Relaxed structures: AgCd2GaSe4

In AgCd2GaSe4, one Ga atom in 4 was replaced by Al, Si or Ge. All runs used one cell of 32 atoms, in which the atoms and the lattice relaxed.

AgCd2GaSe4 (Pm), relaxed in HISS:
{"group": "Pm", "cell": {"a": 6.965, "b": 4.166, "c": 7.441, "beta": 90.67}, "sites": [["Ag", "1a", 0.0096, 0, 0.9958], ["Cd", "1b", 0.5321, 0.5, 0.1435], ["Cd", "1b", 0.9832, 0.5, 0.4984], ["Ga", "1a", 0.5102, 0, 0.6686], ["Se", "1a", 0.3846, 0, 0.965], ["Se", "1a", 0.8501, 0, 0.6725], ["Se", "1b", 0.386, 0.5, 0.5082], ["Se", "1b", 0.8947, 0.5, 0.1692]]}

Al substituting for Ga in AgCd2GaSe4 (Pm), 1 in 4, relaxed in r2SCAN:
32
Lattice="-6.92 0 -7.4449 7.0503 0 -7.4817 6.9851 -8.3522 -0.0184" pbc="T T T"
Se 6.381 -6.276 -13.691
Se 2.792 -6.26 -11.158
Cd 6.975 -6.274 -11.22
Cd -0.01 -2.078 -11.202
Se 2.795 -2.069 -11.148
Al 3.63 0 -9.969
Se -0.94 -4.173 -9.886
Ga 3.654 -4.176 -9.948
Se 6.045 -4.179 -9.904
Ga -3.334 0 -9.934
Se -0.943 0 -9.868
Se 2.733 -4.179 -7.726
Se 9.718 -4.173 -7.744
Se -4.262 0 -7.715
Se 2.764 0 -7.745
Ag 0.124 -4.182 -7.479
Ag 7.109 -4.17 -7.497
Ag 0.161 0 -7.472
Cd 3.761 -6.273 -6.393
Cd 10.748 -6.26 -6.409
Cd -3.224 -2.079 -6.375
Cd 3.763 -2.092 -6.39
Se 6.312 -6.265 -6.23
Se -0.673 -2.087 -6.211
Se 6.316 -2.076 -6.227
Cd 6.914 -6.261 -3.759
Se 2.73 -6.283 -3.685
Cd -0.071 -2.091 -3.741
Se 2.727 -2.092 -3.695
Ga 3.589 -4.176 -2.485
Se -1.047 0 -2.456
Ag 0.044 0 -0.064

Al substituting for Ga in AgCd2GaSe4 (Pm), 1 in 4, relaxed in PBEsol:
32
Lattice="-6.8601 0 -7.3654 6.9686 0 -7.3826 6.9143 -8.3242 -0.0086" pbc="T T T"
Se 6.306 -6.251 -13.551
Cd 6.89 -6.253 -11.09
Cd -0.024 -2.071 -11.082
Se 2.743 -6.239 -11.031
Se 2.746 -2.066 -11.021
Se -0.911 -4.158 -9.765
Ga 3.607 -4.164 -9.822
Se 6.003 -4.166 -9.773
Ga -3.31 0 -9.819
Al 3.582 0 -9.842
Se -0.913 0 -9.749
Se 2.674 -4.167 -7.6
Se 9.589 -4.158 -7.608
Se -4.25 0 -7.6
Se 2.705 0 -7.615
Ag 0.105 -4.163 -7.39
Ag 7.019 -4.161 -7.399
Ag 0.139 0 -7.386
Cd 3.703 -6.254 -6.296
Cd 10.62 -6.236 -6.302
Cd -3.212 -2.07 -6.288
Cd 3.706 -2.088 -6.293
Se 6.247 -6.246 -6.176
Se -0.667 -2.078 -6.168
Se 6.252 -2.073 -6.177
Cd 6.839 -6.24 -3.716
Cd -0.075 -2.084 -3.707
Se 2.689 -2.085 -3.657
Se 2.691 -6.259 -3.647
Ga 3.553 -4.161 -2.448
Se -1.006 0 -2.419
Ag 0.035 0 -0.055

Al substituting for Ga in AgCd2GaSe4 (Pm), 1 in 4, relaxed in HISS:
32
Lattice="-6.8957 0 -7.4252 7.0313 0 -7.4673 6.9635 -8.3235 -0.021" pbc="T T T"
Se 6.356 -6.252 -13.646
Cd 6.948 -6.247 -11.198
Cd -0.015 -2.076 -11.177
Se 2.79 -6.244 -11.114
Se 2.792 -2.074 -11.108
Se -0.951 -4.16 -9.879
Ga 3.645 -4.167 -9.92
Se 6.012 -4.164 -9.9
Ga -3.317 0 -9.9
Se -0.95 0 -9.867
Al 3.625 0 -9.938
Se 2.745 -4.164 -7.715
Se 9.708 -4.16 -7.736
Se -4.222 0 -7.696
Se 2.766 0 -7.73
Ag 0.129 -4.169 -7.472
Ag 7.092 -4.155 -7.493
Ag 0.155 0 -7.464
Cd 3.769 -6.246 -6.398
Cd 10.73 -6.244 -6.419
Cd -3.195 -2.077 -6.377
Cd 3.767 -2.08 -6.398
Se 6.29 -6.241 -6.201
Se -0.673 -2.082 -6.18
Se 6.289 -2.071 -6.2
Cd 6.879 -6.245 -3.751
Se 2.724 -6.25 -3.662
Cd -0.085 -2.079 -3.73
Se 2.722 -2.08 -3.668
Ga 3.577 -4.157 -2.474
Se -1.052 0 -2.453
Ag 0.054 0 -0.06

Si substituting for Ga in AgCd2GaSe4 (Pm), 1 in 4, relaxed in r2SCAN:
32
Lattice="-6.8803 0 -7.3733 6.9727 0 -7.3755 6.9265 -8.5562 -0.0011" pbc="T T T"
Se 6.327 -6.427 -13.548
Cd 6.887 -6.448 -11.063
Cd -0.04 -2.108 -11.062
Se 2.729 -6.433 -11.009
Se 2.79 -2.042 -10.926
Ga -3.376 0 -9.865
Si 3.559 0 -9.871
Ga 3.587 -4.307 -9.826
Se 6 -4.307 -9.781
Se -0.926 -4.25 -9.78
Se -0.973 0 -9.794
Se 2.813 0 -7.693
Se 2.698 -4.304 -7.57
Se 9.625 -4.252 -7.571
Se -4.276 0 -7.625
Ag 0.209 0 -7.443
Ag 6.993 -4.313 -7.329
Ag 0.067 -4.243 -7.328
Cd 3.701 -6.466 -6.326
Cd 10.65 -6.346 -6.278
Cd 3.723 -2.21 -6.277
Cd -3.226 -2.09 -6.324
Se 6.258 -6.482 -6.174
Se -0.668 -2.075 -6.173
Se 6.28 -2.129 -6.173
Cd 6.83 -6.356 -3.701
Cd -0.096 -2.2 -3.7
Se 2.744 -6.514 -3.551
Se 2.683 -2.123 -3.635
Ga 3.54 -4.249 -2.451
Se -1.119 0 -2.486
Ag -0.022 0 -0.08

Si substituting for Ga in AgCd2GaSe4 (Pm), 1 in 4, relaxed in PBEsol:
32
Lattice="-6.8213 0 -7.2869 6.8853 0 -7.2634 6.8533 -8.5239 0.0118" pbc="T T T"
Se 6.238 -6.398 -13.39
Se 2.67 -6.424 -10.861
Cd 6.81 -6.415 -10.918
Cd -0.043 -2.109 -10.93
Se 2.74 -2.077 -10.777
Ga 3.527 -4.31 -9.694
Ga -3.349 0 -9.732
Se -0.942 0 -9.674
Si 3.491 0 -9.749
Se 5.945 -4.295 -9.634
Se -0.909 -4.229 -9.646
Se 2.737 0 -7.561
Se -4.251 0 -7.489
Se 2.64 -4.294 -7.434
Se 9.493 -4.23 -7.422
Ag 0.166 0 -7.343
Ag 6.905 -4.294 -7.226
Ag 0.052 -4.23 -7.238
Cd 3.641 -6.434 -6.2
Cd 10.509 -6.334 -6.177
Cd 3.656 -2.19 -6.189
Cd -3.212 -2.089 -6.212
Se 6.195 -6.449 -6.107
Se -0.658 -2.075 -6.119
Se 6.206 -2.125 -6.114
Cd 6.743 -6.343 -3.638
Cd -0.111 -2.181 -3.65
Se 2.638 -2.1 -3.586
Se 2.708 -6.447 -3.502
Ga 3.495 -4.214 -2.419
Se -1.085 0 -2.434
Ag -0.015 0 -0.067

Ge substituting for Ga in AgCd2GaSe4 (Pm), 1 in 4, relaxed in r2SCAN:
32
Lattice="-6.9353 0 -7.3574 6.9419 0 -7.2798 6.9386 -8.6179 0.0388" pbc="T T T"
Se 6.192 -6.482 -13.458
Cd 6.901 -6.381 -10.989
Se 2.653 -2.583 -10.966
Cd -0.037 -2.237 -11.028
Se 2.693 -6.6 -10.866
Ge 3.386 0 -9.996
Ga 3.509 -4.491 -9.76
Se -0.917 0 -9.832
Se -1.027 -4.29 -9.733
Se 5.911 -4.327 -9.694
Ga -3.325 0 -9.731
Se 2.653 0 -7.571
Se 2.652 -4.331 -7.512
Se 9.591 -4.287 -7.473
Se -4.123 0 -7.448
Ag 0.011 0 -7.37
Ag 0.011 -4.304 -7.298
Ag 6.95 -4.314 -7.26
Ag -6.734 0 -7.297
Cd 10.55 -6.493 -6.252
Cd 3.612 -2.125 -6.29
Cd 3.693 -6.366 -6.158
Cd -3.245 -2.252 -6.197
Se 6.278 -6.482 -6.058
Se -0.66 -2.136 -6.097
Se 6.189 -2.136 -6.14
Se 2.65 -6.035 -3.647
Cd -0.134 -2.102 -3.578
Cd 6.805 -6.516 -3.539
Se 2.69 -2.018 -3.547
Ga 3.506 -4.127 -2.442
Se -1.051 0 -2.299

Ge substituting for Ga in AgCd2GaSe4 (Pm), 1 in 4, relaxed in PBEsol:
32
Lattice="-6.8839 0 -7.2892 6.8712 0 -7.1941 6.8776 -8.5567 0.0475" pbc="T T T"
Se 6.136 -6.427 -13.329
Cd 6.828 -6.341 -10.872
Cd -0.049 -2.216 -10.919
Se 2.641 -6.544 -10.763
Se 2.623 -2.519 -10.827
Ge 3.34 0 -9.877
Se -0.903 0 -9.722
Ga 3.466 -4.455 -9.644
Se -1.005 -4.267 -9.63
Se 5.872 -4.29 -9.583
Ga -3.317 0 -9.636
Se 2.609 0 -7.452
Se 2.599 -4.296 -7.397
Se -4.131 0 -7.356
Se 9.476 -4.261 -7.35
Ag 0.014 0 -7.306
Ag 0 -4.267 -7.241
Ag 6.877 -4.29 -7.193
Ag -6.704 0 -7.235
Cd 3.577 -2.112 -6.197
Cd 10.455 -6.444 -6.149
Cd 3.644 -6.332 -6.084
Cd -3.234 -2.225 -6.131
Se -0.663 -2.117 -6.068
Se 6.143 -2.129 -6.088
Se 6.215 -6.439 -6.02
Se 2.629 -6.038 -3.586
Cd -0.141 -2.081 -3.564
Cd 6.737 -6.476 -3.516
Se 2.647 -2.013 -3.521
Ga 3.473 -4.102 -2.402
Se -1.023 0 -2.268
